Computed properties of BaCaMgMoO6 (F-43m)

BaCaMgMoO6 was derived from Sr2MgMoO6 (P-1) by replacing Sr by Ba, then replacing 50% of the Ba by Ca in an ordered pattern.

Method
Structure relaxed by HSE06 in the program VASP. Also run on that structure: TASK (GPAW). Relaxed separately: r2SCAN (VASP) and the machine-learned potential PET-MAD-S 1.6.

Computing times, on virtual CPUs of a shared AMD EPYC server
Method | k-points | One run
HSE06 (VASP) | 3×3×3 | not given
r2SCAN (VASP) | 6×6×6 | not given
TASK (GPAW) | 6×6×6 | 3.7 min on 2 CPUs
TASK (GPAW, second run) | 6×6×6 | 3.9 min on 2 CPUs
r2SCANh (VASP) | 3×3×3 | not given
PET-MAD-S 1.6 | n/a | under 1 s on 1 CPU
One run is the wall time to compute the 10-atom cell from scratch, at fixed geometry with those k-points, plus any analysis of its bands, orbitals and charges, which differs between methods. Semilocal runs correct the energies, forces and stresses of HSE06 (VASP) and r2SCANh (VASP) for a coarse k-mesh, and a single run's time leaves them out.

A machine-learned potential finds that this structure, once disturbed, distorts and gains at least 20 meV per atom. The HSE06 k-mesh is coarse, which can put its gap about 0.05 eV off.

Structure
The crystal is cubic (F-43m). Its primitive cell in POSCAR format:
BaCaMgMoO6
1.0
5.6072 0 -0.0003
0 5.6072 -0.0013
-2.8034 -2.8027 3.9657
O Mg Ca Ba Mo
6 1 1 1 1
Direct
0.7399 0.2601 0
0.2601 0.7399 0
0.7399 0.7399 0.4798
0.2601 0.2601 0.5202
0.7399 0.7399 0
0.2601 0.2601 0
0 0 0
0.75 0.25 0.5
0.25 0.75 0.5
0.5 0.5 0

Mg has 6 O at 2.06 Å; Mo has 6 O at 1.90 Å.

Stability
At 0 K, HSE06 finds a vibration that is very soft or unstable.

Properties
Property | Method and value
Band gap (eV) | HSE06 gives 3.50, r2SCAN gives 2.43, TASK gives 2.85
Formation energy (eV/atom) | HSE06 gives −2.658, r2SCAN gives −2.876
Volume per atom (Å³) | HSE06 gives 12.47, r2SCAN gives 12.54, PET-MAD-S 1.6 gives 12.55
Harmonic-mean electron mass (m_e) | r2SCAN gives 1.116

In HSE06 the gap is indirect; the valence edge is mainly O p.